Relaxed structures: Cd5S2Se3

In Cd5S2Se3, a fraction x of the Cd atoms was replaced by Hg. Every composition used one cell of 10 atoms with 5 of these sites, and the atoms and the lattice relaxed.

Cd5S2Se3 (Cm), relaxed in r2SCAN (VASP):
{"group": "Cm", "cell": {"a": 14.152, "b": 4.269, "c": 10.455, "beta": 119.58}, "sites": [["Cd", "2a", 0.0082, 0, 0.0092], ["Cd", "2a", 0.09, 0.5, 0.3884], ["Cd", "2a", 0.2038, 0, 0.8007], ["Cd", "2a", 0.2987, 0.5, 0.2086], ["Cd", "2a", 0.3993, 0, 0.5928], ["S", "2a", 0.1013, 0.5, 0.1517], ["S", "2a", 0.3963, 0, 0.3468], ["Se", "2a", 0.001, 0, 0.7506], ["Se", "2a", 0.1961, 0, 0.5426], ["Se", "2a", 0.3052, 0.5, 0.9586]]}

Cd5S2Se3 (Cm), relaxed in PBEsol (VASP):
{"group": "Cm", "cell": {"a": 14.035, "b": 4.235, "c": 10.37, "beta": 119.57}, "sites": [["Cd", "2a", 0.1005, 0.5, 0.4074], ["Cd", "2a", 0.2013, 0, 0.7913], ["Cd", "2a", 0.2963, 0.5, 0.1994], ["Cd", "2a", 0.4101, 0, 0.6117], ["Cd", "2a", 0.4917, 0.5, 0.9905], ["S", "2a", 0.1038, 0.5, 0.6534], ["S", "2a", 0.3987, 0, 0.8483], ["Se", "2a", 0.1948, 0, 0.0413], ["Se", "2a", 0.3038, 0.5, 0.4575], ["Se", "2a", 0.499, 0.5, 0.2492]]}

Cd4HgS2Se3 (Cm), relaxed in r2SCAN (VASP):
{"group": "Cm", "cell": {"a": 14.175, "b": 4.281, "c": 10.47, "beta": 119.61}, "sites": [["Cd", "2a", 0.1014, 0.5, 0.4079], ["Cd", "2a", 0.2006, 0, 0.7907], ["Cd", "2a", 0.2959, 0.5, 0.1993], ["Cd", "2a", 0.41, 0, 0.6107], ["Hg", "2a", 0.492, 0.5, 0.9919], ["S", "2a", 0.1035, 0.5, 0.6532], ["S", "2a", 0.3972, 0, 0.8457], ["Se", "2a", 0.1963, 0, 0.0417], ["Se", "2a", 0.304, 0.5, 0.4573], ["Se", "2a", 0.4992, 0.5, 0.2517]]}

Cd4HgS2Se3 (Cm), relaxed in PBEsol (VASP):
{"group": "Cm", "cell": {"a": 14.06, "b": 4.246, "c": 10.385, "beta": 119.6}, "sites": [["Cd", "2a", 0.1011, 0.5, 0.4081], ["Cd", "2a", 0.2007, 0, 0.7906], ["Cd", "2a", 0.2962, 0.5, 0.1996], ["Cd", "2a", 0.4099, 0, 0.6107], ["Hg", "2a", 0.4919, 0.5, 0.9911], ["S", "2a", 0.1035, 0.5, 0.6535], ["S", "2a", 0.3973, 0, 0.8459], ["Se", "2a", 0.1963, 0, 0.0418], ["Se", "2a", 0.3038, 0.5, 0.4573], ["Se", "2a", 0.4993, 0.5, 0.2513]]}

Cd2Hg3S2Se3 (Cm), relaxed in PBEsol (VASP):
{"group": "Cm", "cell": {"a": 14.112, "b": 4.261, "c": 10.424, "beta": 119.58}, "sites": [["Cd", "2a", 0.0087, 0, 0.009], ["Cd", "2a", 0.4009, 0, 0.5942], ["Hg", "2a", 0.0891, 0.5, 0.3882], ["Hg", "2a", 0.2042, 0, 0.8001], ["Hg", "2a", 0.2975, 0.5, 0.2085], ["S", "2a", 0.0993, 0.5, 0.1492], ["S", "2a", 0.396, 0, 0.3484], ["Se", "2a", 0.0005, 0, 0.7506], ["Se", "2a", 0.1976, 0, 0.5423], ["Se", "2a", 0.3063, 0.5, 0.9595]]}

CdHg4S2Se3 (Cm), relaxed in PBEsol (VASP):
{"group": "Cm", "cell": {"a": 14.142, "b": 4.267, "c": 10.444, "beta": 119.58}, "sites": [["Cd", "2a", 0.2011, 0, 0.791], ["Hg", "2a", 0.1013, 0.5, 0.4082], ["Hg", "2a", 0.2952, 0.5, 0.1981], ["Hg", "2a", 0.4115, 0, 0.6122], ["Hg", "2a", 0.4907, 0.5, 0.9904], ["S", "2a", 0.1056, 0.5, 0.6559], ["S", "2a", 0.3972, 0, 0.8475], ["Se", "2a", 0.1939, 0, 0.0394], ["Se", "2a", 0.3044, 0.5, 0.4572], ["Se", "2a", 0.499, 0.5, 0.25]]}

Hg5S2Se3 (Cm), relaxed in PBEsol (VASP):
{"group": "Cm", "cell": {"a": 14.176, "b": 4.274, "c": 10.464, "beta": 119.61}, "sites": [["Hg", "2a", 0.1003, 0.5, 0.407], ["Hg", "2a", 0.2022, 0, 0.7918], ["Hg", "2a", 0.2955, 0.5, 0.1997], ["Hg", "2a", 0.4111, 0, 0.6113], ["Hg", "2a", 0.4915, 0.5, 0.9908], ["S", "2a", 0.1041, 0.5, 0.6536], ["S", "2a", 0.3989, 0, 0.8479], ["Se", "2a", 0.1946, 0, 0.0412], ["Se", "2a", 0.3036, 0.5, 0.4576], ["Se", "2a", 0.4984, 0.5, 0.2491]]}
